Relaxed structures: ZnGeO3

Biaxial strain was applied to ZnGeO3 in the (11-20) plane. Positive strain is tensile. The atoms and the rest of the lattice relaxed, so that the only stress is the imposed one.

ZnGeO3 (R-3), relaxed in r2SCAN (VASP):
{"group": "R-3", "cell": {"a": 4.976, "c": 13.863}, "sites": [["Ge", "6c", 0, 0, 0.3438], ["O", "18f", 0.0153, 0.3768, 0.9237], ["Zn", "6c", 0, 0, 0.1327]]}

ZnGeO3 (R-3), -0.75% biaxial strain in the (11-20) plane, relaxed in r2SCAN (VASP):
{"group": "P-1", "cell": {"a": 4.954, "b": 4.956, "c": 5.401, "alpha": 62.83, "beta": 62.95, "gamma": 60.65}, "sites": [["Ge", "2i", 0.3434, 0.3434, 0.968], ["O", "2i", 0.0614, 0.7156, 0.7702], ["O", "2i", 0.2855, 0.5452, 0.2304], ["O", "2i", 0.4527, 0.0613, 0.7705], ["Zn", "2i", 0.1308, 0.1353, 0.6019]]}

ZnGeO3 (R-3), -0.75% biaxial strain in the (11-20) plane, relaxed in PBEsol (VASP):
{"group": "P-1", "cell": {"a": 4.965, "b": 4.966, "c": 5.399, "alpha": 62.77, "beta": 62.86, "gamma": 60.65}, "sites": [["Ge", "2i", 0.3436, 0.3438, 0.967], ["O", "2i", 0.0612, 0.7165, 0.7686], ["O", "2i", 0.2845, 0.5444, 0.232], ["O", "2i", 0.4538, 0.061, 0.7689], ["Zn", "2i", 0.1307, 0.1348, 0.6032]]}

ZnGeO3 (R-3), -1.5% biaxial strain in the (11-20) plane, relaxed in r2SCAN (VASP):
{"group": "P-1", "cell": {"a": 4.934, "b": 4.935, "c": 5.36, "alpha": 62.93, "beta": 63.04, "gamma": 61.3}, "sites": [["Ge", "2i", 0.3429, 0.3433, 0.9671], ["O", "2i", 0.062, 0.7163, 0.7695], ["O", "2i", 0.2854, 0.544, 0.232], ["O", "2i", 0.4532, 0.0609, 0.7697], ["Zn", "2i", 0.13, 0.1377, 0.6014]]}

ZnGeO3 (R-3), -1.5% biaxial strain in the (11-20) plane, relaxed in PBEsol (VASP):
{"group": "P-1", "cell": {"a": 4.944, "b": 4.946, "c": 5.358, "alpha": 62.86, "beta": 62.97, "gamma": 61.32}, "sites": [["Ge", "2i", 0.3432, 0.3436, 0.9662], ["O", "2i", 0.0618, 0.7171, 0.7679], ["O", "2i", 0.2845, 0.5431, 0.2335], ["O", "2i", 0.454, 0.0608, 0.7682], ["Zn", "2i", 0.1292, 0.1369, 0.6036]]}

ZnGeO3 (R-3), -2.25% biaxial strain in the (11-20) plane, relaxed in r2SCAN (VASP):
{"group": "P-1", "cell": {"a": 4.913, "b": 4.915, "c": 5.319, "alpha": 63.05, "beta": 63.12, "gamma": 61.98}, "sites": [["Ge", "2i", 0.3423, 0.3431, 0.9664], ["O", "2i", 0.0627, 0.7168, 0.7691], ["O", "2i", 0.2855, 0.5427, 0.2335], ["O", "2i", 0.4534, 0.0605, 0.7691], ["Zn", "2i", 0.1285, 0.1396, 0.6021]]}

ZnGeO3 (R-3), -2.25% biaxial strain in the (11-20) plane, relaxed in PBEsol (VASP):
{"group": "P-1", "cell": {"a": 4.924, "b": 4.926, "c": 5.317, "alpha": 62.99, "beta": 63.05, "gamma": 62.0}, "sites": [["Ge", "2i", 0.3426, 0.3434, 0.9654], ["O", "2i", 0.0625, 0.7175, 0.7674], ["O", "2i", 0.2845, 0.5419, 0.235], ["O", "2i", 0.4544, 0.0603, 0.7675], ["Zn", "2i", 0.1279, 0.1387, 0.6042]]}

ZnGeO3 (R-3), -2.25% biaxial strain in the (11-20) plane, other dimensions held, relaxed in r2SCAN (VASP):
{"group": "P-1", "cell": {"a": 4.893, "b": 4.893, "c": 5.319, "alpha": 62.96, "beta": 62.96, "gamma": 61.14}, "sites": [["Ge", "2i", 0.3433, 0.3438, 0.9663], ["O", "2i", 0.0627, 0.7164, 0.7684], ["O", "2i", 0.2842, 0.5444, 0.2332], ["O", "2i", 0.4543, 0.0607, 0.7681], ["Zn", "2i", 0.1314, 0.137, 0.5996]]}

ZnGeO3 (R-3), -2.25% biaxial strain in the (11-20) plane, other dimensions held, relaxed in PBEsol (VASP):
{"group": "P-1", "cell": {"a": 4.903, "b": 4.903, "c": 5.317, "alpha": 62.89, "beta": 62.89, "gamma": 61.14}, "sites": [["Ge", "2i", 0.3436, 0.3441, 0.9653], ["O", "2i", 0.0625, 0.7172, 0.7668], ["O", "2i", 0.2834, 0.5434, 0.2348], ["O", "2i", 0.4554, 0.0605, 0.7666], ["Zn", "2i", 0.1308, 0.1366, 0.6014]]}
